Crystal record: Ga2Al3B3N8 (P-6m2)

The starting structure is that of BN (P6_3/mmc), with 3/8 of the B replaced by Al and 1/4 of the B replaced by Ga in one ordered arrangement.

How was it computed?
Structure relaxed by r2SCAN+D3(BJ) in the program VASP. Also run on that structure: the hybrid HSE06+D3(BJ) (VASP).

Computing times, on virtual CPUs of a shared Intel Xeon server
Method | k-points | One run
r2SCAN+D3(BJ) (VASP) | 10×10×1 | not given
r2SCAN (GPAW) | 10×10×1 | 12 min on 8 CPUs
v2-sregTM (VASP) | 10×10×1 | not given
HSE06+D3(BJ) (VASP) | 6×6×1 | not given
HSEsol (VASP) | 6×6×1 | not given
One run is the wall time to compute the 16-atom cell from scratch, at fixed geometry with those k-points, plus any analysis of its bands, orbitals and charges, which differs between methods.

A machine-learned potential finds that this structure, once disturbed, distorts and gains at least 590 meV per atom. Optical values are for the mean permittivity over polarisations, from direct transitions, broadened by 0.1 eV or more, and lack excitons, local fields and phonons. They have a k-mesh of their own (14×14×2), which can leave them a few per cent off. For HSE06+D3(BJ) they come from the transitions of r2SCAN+D3(BJ), all moved by the difference between the direct gaps, which can jump by a few tenths of an eV where that gap changes its k-point or its bands. The onset of absorption is not the band gap. In tests on known crystals, it was typically 23% too low in PBEsol and 8% too low in r2SCAN, but 9% too high with the hybrid HSE06.

Where are the atoms?
data_Ga2Al3B3N8
_symmetry_space_group_name_H-M 'P-6m2'
_symmetry_Int_Tables_number 187
_cell_length_a 2.957
_cell_length_b 2.957
_cell_length_c 27.945
_cell_angle_alpha 90
_cell_angle_beta 90
_cell_angle_gamma 120
loop_
_atom_site_label
_atom_site_fract_x
_atom_site_fract_y
_atom_site_fract_z
B1 0 0 0.5
B2 0 0 0.3791
N1 0.6667 0.3333 0.1291
N2 0.3333 0.6667 0
N3 0.3333 0.6667 0.2567
N4 0.6667 0.3333 0.3792
N5 0.3333 0.6667 0.5
Al1 0 0 0
Al2 0 0 0.1291
Ga1 0 0 0.2558

What does the calculation predict?
Method | Band gap (eV) | Formation energy (eV/atom) | Volume per atom (Å³) | Onset of strong absorption (10 per μm), in eV
r2SCAN+D3(BJ) | 1.49 | −0.367 | 13.23 | 3.60
HSE06+D3(BJ) | 2.40 | n/a | n/a | 4.36

In r2SCAN+D3(BJ) the gap is indirect; the conduction edge is mainly B p. The machine-learned potential MACE-MPA-0+D3(BJ) disagrees on the volume per atom, giving 11.71 Å³.

What is known of its stability?
At 0 K, the machine-learned potential MACE-MPA-0+D3(BJ) finds it unstable, with imaginary vibration at the zone centre (down to 75i cm⁻¹).